Crystal record: Sc3TiN4 (P2/c)

Sc3TiN4 was derived from Sc3MoN4 (P2/c) by replacing Mo by Cr, then replacing Cr by Ti.

How was it computed?
The geometry is from r2SCAN (VASP, 520 eV cutoff) under symmetry constraints. Values from PBEsol (VASP) and the machine-learned potential MACE-MPA-0 follow a separate relaxation.

Computing times, on virtual CPUs of a shared Intel Xeon server
Method | k-points | One run
r2SCAN (VASP) | 6×5×6 | not given
PBEsol (VASP) | 6×5×6 | not given
HSE06 (VASP) | 4×3×4 | not given
MACE-MPA-0 | n/a | under 1 s on 1 CPU
PBEsol+DMFT (w2dynamics) | 8×8×6 | 16 min on 8 CPUs
One run is the wall time to compute the 16-atom cell from scratch, at fixed geometry with those k-points, plus any analysis of its bands, orbitals and charges, which differs between methods. DMFT's k-points and times are for primitive cells, which can have fewer atoms, and one run covers its bands and all the iterations of its loop.

The density of states is a broadened average over interpolated bands, and can be 20% or more from the value at the Fermi level itself.

Where are the atoms?
data_Sc3TiN4
_symmetry_space_group_name_H-M 'P2/c'
_symmetry_Int_Tables_number 13
_cell_length_a 5.432
_cell_length_b 6.266
_cell_length_c 5.421
_cell_angle_alpha 90
_cell_angle_beta 109.5
_cell_angle_gamma 90
loop_
_atom_site_label
_atom_site_fract_x
_atom_site_fract_y
_atom_site_fract_z
N1 0.7384 0.1189 0.5006
N2 0.2551 0.6323 0.0068
Sc1 0 0.1241 0.25
Sc2 0 0.6264 0.25
Sc3 0.5 0.3743 0.25
Ti1 0.5 0.1238 0.75

What does the calculation predict?
Method | Formation energy (eV/atom) | Volume per atom (Å³) | Bulk modulus (GPa) | Density of states within 0.4 eV of E_F (states/eV per atom)
r2SCAN | −2.157 | 10.87 | n/a | 0.22
PBEsol | −2.069 | 10.60 | n/a | 0.21
MACE-MPA-0 | −1.930 | 10.90 | 220 | n/a

It has no band gap in r2SCAN, and the states at the Fermi level are mainly Ti d and Sc d. Dynamical mean-field theory (PBEsol+DMFT in w2dynamics; U = 4.6 eV and J = 0.57 eV on Ti d; a static U of 6 eV on N p) describes the paramagnet at 600 K. Such results depend on U and J, and some true Mott insulators stay metals. The paramagnet is a Fermi liquid. It has a mass enhancement of 1.1 and no large unscreened d moment.

What is known of its stability?
At 0 K, MACE-MPA-0 finds no imaginary vibration in a supercell of 64 atoms.